Relaxed structures: CoPt

The outermost plane of Pt on both faces of a (001) film of CoPt was replaced by Ni, Pd or Ir. The film has 8 atoms in its cell. They relaxed, at the in-plane lattice that an earlier step gave it.

A (001) film of CoPt, about 9 Å thick ({311} on the underlying cubic axes), spin-polarized, relaxed in PBEsol (VASP):
8
Lattice="2.665 0 0 -1.3325 4.3894 0 0 0 20.5384" pbc="T T F"
Pt 0 3.242 6.597
Co 0 0.838 7.444
Co 1.332 2.63 8.637
Pt 1.332 0.266 9.613
Pt 0 2.282 10.926
Co 1.332 4.308 11.901
Co 1.332 1.71 13.095
Pt 0 3.695 13.942

A (001) film of CoPt, about 9 Å thick ({311} on the underlying cubic axes), with Ni for the outermost Pt, spin-polarized, relaxed in PBEsol (VASP):
8
Lattice="2.665 0 0 -1.3325 4.3894 0 0 0 20.3544" pbc="T T F"
Ni 0 3.502 6.899
Co 0 1.088 7.343
Co 1.332 2.637 8.628
Pt 1.332 0.265 9.453
Pt 0 2.283 10.901
Co 1.332 4.301 11.726
Co 1.332 1.46 13.012
Ni 0 3.436 13.456

A (001) film of CoPt, about 9 Å thick ({311} on the underlying cubic axes), with Pd for the outermost Pt, spin-polarized, relaxed in PBEsol (VASP):
8
Lattice="2.665 0 0 -1.3325 4.3894 0 0 0 20.3544" pbc="T T F"
Pd 0 3.276 6.488
Co 0 0.871 7.416
Co 1.332 2.638 8.536
Pt 1.332 0.257 9.52
Pt 0 2.291 10.835
Co 1.332 4.3 11.818
Co 1.332 1.677 12.938
Pd 0 3.661 13.866

A (001) film of CoPt, about 9 Å thick ({311} on the underlying cubic axes), with Ir for the outermost Pt, spin-polarized, relaxed in PBEsol (VASP):
8
Lattice="2.665 0 0 -1.3325 4.3894 0 0 0 20.3544" pbc="T T F"
Ir 0 3.252 6.58
Co 0 0.843 7.304
Co 1.332 2.633 8.547
Pt 1.332 0.269 9.515
Pt 0 2.279 10.84
Co 1.332 4.304 11.807
Co 1.332 1.705 13.05
Ir 0 3.686 13.775
